Computed properties of Al3B2N4P (Imm2)

Al3B2N4P was modelled from B5N4As (Imm2; itself made from BN by substitution) by replacing As by P, then replacing 60% of the B by Al in an ordered pattern.

How was it computed?
We optimised the atoms and lattice with plane-wave r2SCAN in VASP, keeping the symmetry. For comparison we relaxed it with the machine-learned potential PET-OMat-S.

Computing times, on virtual CPUs of a shared Intel Xeon server
Method | k-points | One run
r2SCAN (VASP) | 11×11×11 | not given
r2SCAN (GPAW) | 11×11×11 | 42 min on 8 CPUs
TM (VASP) | 11×11×11 | not given
LAK (VASP) | 11×11×11 | not given
HSE06 (VASP) | 6×6×6 | not given
PET-OMat-S | n/a | under 1 s on 1 CPU
One run is the wall time to compute the 10-atom cell from scratch, at fixed geometry with those k-points, plus any analysis of its bands, orbitals and charges, which differs between methods.

The formation energy's elemental references include orthorhombic P. The density of states is a broadened average over interpolated bands, and can be 20% or more from the value at the Fermi level itself.

What does the calculation predict?
Property | r2SCAN | PET-OMat-S
Formation energy (eV/atom) | −0.958 | −0.841
Volume per atom (Å³) | 9.68 | 9.86
Bulk modulus (GPa) | n/a | 195
Density of states within 0.4 eV of E_F (states/eV per atom) | 0.08 | n/a

It has no band gap in r2SCAN.

What is known of its stability?
At 0 K, PET-OMat-S finds no imaginary vibration in a supercell of 80 atoms. Its r2SCAN energy of mixing from B5N4P and Al5N4P in the Imm2 structure is +158 meV/atom.

Where are the atoms?
The crystal is orthorhombic (Imm2). Its primitive cell in extended XYZ format, in Å:
10
Lattice="-2.8197 0 0 0 0 -4.3383 1.4099 -7.9105 -2.1692" pbc="T T T"
Al 0 -3.157 -4.436
Al -1.41 -4.753 -2.267
Al 0 0 -3.67
B 0 -5.978 -4.417
B -1.41 -1.932 -2.248
N -1.41 -3.121 -1.282
N 0 -4.789 -3.451
N -1.41 -6.058 -5.271
N 0 -1.853 -3.102
P -1.41 0 -1.309